Crystal record: Fe5NiTe6 (P-3m1)

Fe5NiTe6 was modelled from Cr5NiTe6 (P-3m1; itself made from CrTe by substitution) by replacing Cr by Fe.

How was it computed?
GPAW relaxed the cell in PBE, with GPAW's PBE PAW data sets, plane waves to 600 eV, Gaussian smearing of 0.1 eV. That geometry also served for r2SCAN (VASP). A copy was also relaxed with the machine-learned potential PET-OMat-S.

Computing times, on virtual CPUs of a shared server
Method | k-points | One run
PBE (GPAW) | 9×9×2 | 4.7 min on 8 CPUs
r2SCAN (VASP) | 9×9×2 | not given
PET-OMat-S | n/a | under 1 s on 1 CPU
One run is the wall time to compute the 12-atom cell from scratch, at fixed geometry with those k-points, plus any analysis of its bands, orbitals and charges, which differs between methods.

The spins were started parallel, and another order may lie lower.

What does the calculation predict?
Property | Method and value
Formation energy (eV/atom) | PBE gives 0.024, PET-OMat-S gives 0.044
Spin moment per atom (μB) | PBE gives 0.80, r2SCAN gives 1.03
Volume per atom (Å³) | PBE gives 18.64, PET-OMat-S gives 18.27
Bulk modulus (GPa) | PET-OMat-S gives 35

It has no band gap in PBE, and the states at the Fermi level are mainly Fe d. LDA in the program VASP disagrees on the spin moment per atom, giving 0.02 μB.

What is known of its stability?
At 0 K, PET-OMat-S finds no imaginary vibration in a supercell of 48 atoms. In PBE it is unstable against its elements.

Where are the atoms?
data_Fe5NiTe6
_symmetry_space_group_name_H-M 'P-3m1'
_symmetry_Int_Tables_number 164
_cell_length_a 4.098
_cell_length_b 4.098
_cell_length_c 15.38
_cell_angle_alpha 90
_cell_angle_beta 90
_cell_angle_gamma 120
loop_
_atom_site_label
_atom_site_fract_x
_atom_site_fract_y
_atom_site_fract_z
Fe1 0 0 0
Fe2 0 0 0.1665
Fe3 0 0 0.3292
Ni1 0 0 0.5
Te1 0.6667 0.3333 0.0818
Te2 0.3333 0.6667 0.2476
Te3 0.6667 0.3333 0.4139